Relaxed structures: Zr2Ag

In Zr2Ag, every Zr atom was replaced by Ti or Hf. Each began in the structure of Zr2Ag, and the atoms and the lattice relaxed within its symmetry.

Hf2Ag (I4/mmm), relaxed in PBE (GPAW):
{"group": "I4/mmm", "cell": {"a": 3.224, "c": 12.019}, "sites": [["Ag", "2a", 0, 0, 0], ["Hf", "4e", 0, 0, 0.335]]}

Ti2Ag (I4/mmm), held on the lattice of Zr2Ag, relaxed in PBEsol (VASP):
{"group": "I4/mmm", "cell": {"a": 3.204, "c": 12.014}, "sites": [["Ag", "2a", 0, 0, 0], ["Ti", "4e", 0, 0, 0.326]]}
